Relaxed structures: Mg3Pt12Ge

One point defect at a time was put into Mg3Pt12Ge: Pt-on-Mg antisite (site 1 of 2); Pt vacancy (site 3 of 5); C interstitial. The perfect cell has 32 atoms. Its lattice was held, and the atoms relaxed.

Mg3Pt12Ge (P4/mmm), relaxed in PBEsol:
{"group": "P4/mmm", "cell": {"a": 3.903, "c": 15.691}, "sites": [["Ge", "1b", 0, 0, 0.5], ["Mg", "1a", 0, 0, 0], ["Mg", "2g", 0, 0, 0.2487], ["Pt", "1c", 0.5, 0.5, 0], ["Pt", "1d", 0.5, 0.5, 0.5], ["Pt", "2h", 0.5, 0.5, 0.2501], ["Pt", "4i", 0, 0.5, 0.1247], ["Pt", "4i", 0, 0.5, 0.375]]}

A neutral Pt-on-Mg antisite (site 1 of 2) in Mg3Pt12Ge (P4/mmm), 32-atom cell, relaxed in PBEsol:
{"group": "I4/mmm", "cell": {"a": 5.52, "c": 31.383}, "sites": [["Ge", "4e", 0, 0, 0.2503], ["Mg", "2b", 0, 0, 0.5], ["Mg", "4e", 0, 0, 0.1254], ["Mg", "4e", 0, 0, 0.3755], ["Pt", "2a", 0, 0, 0], ["Pt", "4c", 0, 0.5, 0], ["Pt", "4d", 0, 0.5, 0.25], ["Pt", "8g", 0, 0.5, 0.1254], ["Pt", "16m", 0.2481, 0.2481, 0.0627], ["Pt", "16m", 0.2497, 0.2497, 0.1878]]}

A neutral Pt-on-Mg antisite (site 1 of 2) in Mg3Pt12Ge (P4/mmm), 32-atom cell, relaxed in r2SCAN:
{"group": "I4/mmm", "cell": {"a": 5.544, "c": 31.542}, "sites": [["Ge", "4e", 0, 0, 0.2502], ["Mg", "2b", 0, 0, 0.5], ["Mg", "4e", 0, 0, 0.1255], ["Mg", "4e", 0, 0, 0.3755], ["Pt", "2a", 0, 0, 0], ["Pt", "4c", 0, 0.5, 0], ["Pt", "4d", 0, 0.5, 0.25], ["Pt", "8g", 0, 0.5, 0.1255], ["Pt", "16m", 0.2484, 0.2484, 0.0629], ["Pt", "16m", 0.2498, 0.2498, 0.1877]]}

A neutral Pt vacancy (site 3 of 5) in Mg3Pt12Ge (P4/mmm), 32-atom cell, relaxed in PBEsol:
31
Lattice="-3.903 3.903 0 -3.903 -3.903 0 3.903 0 15.6913" pbc="T T T"
Pt -1.975 -1.935 0.033
Mg -3.924 0.013 0.02
Mg -0.025 0.017 0.022
Pt -1.969 1.961 0.023
Pt -3.906 -1.925 1.998
Pt -5.886 0.048 1.968
Pt -1.985 -0.005 1.998
Pt -3.959 1.975 1.968
Mg 0.01 -0.017 3.925
Mg -4.017 0.107 3.942
Pt -1.991 1.983 3.907
Pt -3.882 -1.947 5.735
Pt -1.964 -0.029 5.735
Pt -5.867 0.003 6.028
Pt -3.913 1.956 6.028
Pt -2.137 -1.774 7.826
Ge -3.957 0.046 7.834
Ge 0.057 -0.064 7.857
Pt -1.734 1.726 7.851
Pt 0.005 -1.962 9.69
Pt 1.954 -0.012 9.69
Pt -1.951 -0.012 9.919
Pt 0.004 1.944 9.919
Pt -1.944 -1.966 11.787
Mg -3.93 0.019 11.789
Mg 0.012 -0.02 11.79
Pt -1.973 1.966 11.801
Pt -0.016 -1.946 13.757
Pt -1.965 0.003 13.75
Pt 1.939 0.008 13.757
Pt -0.011 1.958 13.75

A neutral Pt vacancy (site 3 of 5) in Mg3Pt12Ge (P4/mmm), 32-atom cell, relaxed in r2SCAN:
31
Lattice="-3.9205 3.9205 0 -3.9205 -3.9205 0 3.9205 0 15.7709" pbc="T T T"
Pt -1.987 -1.941 0.035
Mg -3.943 0.015 0.024
Mg -0.029 0.021 0.027
Pt -1.981 1.974 0.025
Pt -3.925 -1.93 2.008
Pt -1.998 -0.003 2.008
Pt -5.915 0.056 1.98
Pt -3.984 1.987 1.98
Mg 0.015 -0.023 3.941
Pt -2.004 1.997 3.913
Mg -4.049 0.121 3.962
Pt -3.895 -1.956 5.72
Pt -1.972 -0.033 5.72
Pt -5.889 0 6.078
Pt -3.928 1.961 6.078
Pt -2.194 -1.734 7.854
Ge 0.087 -0.095 7.903
Ge -3.994 0.066 7.879
Pt -1.68 1.672 7.885
Pt 0.007 -1.974 9.713
Pt 1.967 -0.015 9.713
Pt -1.957 -0.015 9.998
Pt 0.008 1.95 9.998
Mg -3.953 0.025 11.849
Pt -1.954 -1.974 11.861
Mg 0.018 -0.026 11.852
Pt -1.982 1.975 11.872
Pt -0.017 -1.954 13.829
Pt -1.975 0.005 13.829
Pt 1.947 0.009 13.829
Pt -0.012 1.967 13.829

A neutral C interstitial in Mg3Pt12Ge (P4/mmm), 32-atom cell, relaxed in PBEsol:
33
Lattice="-3.903 3.903 0 -3.903 -3.903 0 3.903 0 15.6913" pbc="T T T"
Pt -3.971 -1.961 1.877
Pt -5.905 -0.011 1.875
Pt -2.019 0.008 1.876
Pt -3.952 1.958 1.875
Mg -3.962 -0.002 3.714
Mg -0.06 -0.003 3.714
Pt -2.011 -1.952 3.811
Pt -2.008 1.951 3.914
C -2.012 -1.944 5.787
Pt -4.013 -1.451 5.933
Pt 1.405 -0.045 5.914
Pt -1.518 0.057 5.927
Pt -3.911 1.471 5.908
Pt -2.027 1.958 7.829
Pt -2.001 -1.959 7.873
Ge -3.963 0.006 8.117
Ge -0.055 -0.007 8.118
Pt -2.076 0.002 9.85
Pt -0.065 1.884 9.844
Pt -0.057 -1.89 9.864
Pt 1.956 -0.006 9.858
Pt -2.013 -1.952 11.797
Mg -3.962 -0.003 11.843
Mg -0.06 0 11.843
Pt -2.009 1.949 11.799
Pt -0.059 -1.954 13.738
Pt -2.009 -0.001 13.739
Pt 1.891 -0.001 13.738
Pt -0.059 1.952 13.739
Pt 1.892 -1.953 15.657
Mg -0.059 -0.002 15.65
Mg 3.844 -0.001 15.65
Pt 1.893 1.95 15.656

A neutral C interstitial in Mg3Pt12Ge (P4/mmm), 32-atom cell, relaxed in r2SCAN:
33
Lattice="-3.9205 3.9205 0 -3.9205 -3.9205 0 3.9205 0 15.7709" pbc="T T T"
Pt -3.988 -1.972 1.886
Pt -5.932 -0.012 1.882
Pt -2.028 0.006 1.886
Pt -3.97 1.966 1.882
Mg -3.981 -0.003 3.722
Mg -0.061 -0.005 3.722
Pt -2.02 -1.963 3.837
Pt -2.014 1.958 3.937
C -2.02 -1.947 5.815
Pt 1.392 -0.042 5.934
Pt -3.927 1.458 5.931
Pt -4.029 -1.425 5.969
Pt -1.492 0.062 5.965
Pt -2.007 -1.976 7.907
Pt -2.045 1.975 7.86
Ge -3.984 0.009 8.173
Ge -0.051 -0.01 8.172
Pt -0.059 -1.891 9.917
Pt -2.095 0.001 9.894
Pt 1.971 -0.007 9.912
Pt -0.068 1.883 9.889
Pt -2.023 -1.961 11.858
Mg -3.979 -0.004 11.906
Mg -0.061 0.001 11.906
Pt -2.018 1.956 11.861
Pt -0.06 -1.964 13.809
Pt -2.018 -0.002 13.809
Pt 1.899 -0.002 13.809
Pt -0.06 1.96 13.809
Pt 1.9 -1.962 15.736
Mg -0.059 -0.003 15.73
Mg 3.861 -0.002 15.73
Pt 1.902 1.957 15.735
